Monoclinic AlSc5GaN7 from first principles

AlSc5GaN7 was built from YSc5GaN7 (Cm; itself made from ScN by substitution) by replacing Y by Al.

How was it computed?
The geometry is from PBEsol (VASP, 520 eV cutoff) under symmetry constraints. Single-point runs followed with mBJ (VASP). Values from the machine-learned potential PET-OMat-S+D3(BJ) follow a separate relaxation.

Computing times, on virtual CPUs of a shared server
Method | k-points | One run
PBEsol (VASP) | 9×9×3 | 2.5 min on 4 CPUs
mBJ (VASP) | 9×9×3 | 23 min on 6 CPUs
PET-OMat-S+D3(BJ) | n/a | under 1 s on 1 CPU
One run is the wall time to compute the 14-atom cell from scratch, at fixed geometry with those k-points, plus any analysis of its bands, orbitals and charges, which differs between methods.

Where are the atoms?
The crystal is monoclinic, Cm (No. 8), with a = 10.236 Å, b = 3.111 Å, c = 9.343 Å, β = 95.8°. Its sites are N 2a (0.0774, 0, 0.779), 2a (0.7763, 0, 0.642), 2a (0.5076, 0, 0.506), 2a (0.2142, 0, 0.365), 2a (0.9281, 0, 0.215), 2a (0.6417, 0, 0.070), 2a (0.3546, 0, 0.925); Sc 2a (0.0009, 0, 0.996), 2a (0.4275, 0, 0.713), 2a (0.8576, 0, 0.433), 2a (0.5725, 0, 0.289), 2a (0.2852, 0, 0.141); Ga 2a (0.7139, 0, 0.851); Al 2a (0.1425, 0, 0.574).

What does the calculation predict?
Band gap (eV): PBEsol gives 0.32, mBJ gives 1.40
Formation energy (eV/atom): PBEsol gives −1.659, PET-OMat-S+D3(BJ) gives −1.702
Volume per atom (Å³): PBEsol gives 10.57, PET-OMat-S+D3(BJ) gives 10.60
Bulk modulus (GPa): PET-OMat-S+D3(BJ) gives 209

In PBEsol the gap is indirect; the valence edge is mainly N p; the conduction edge is mainly Sc d.

What is known of its stability?
At 0 K, PET-OMat-S+D3(BJ) finds no imaginary vibration in a supercell of 56 atoms.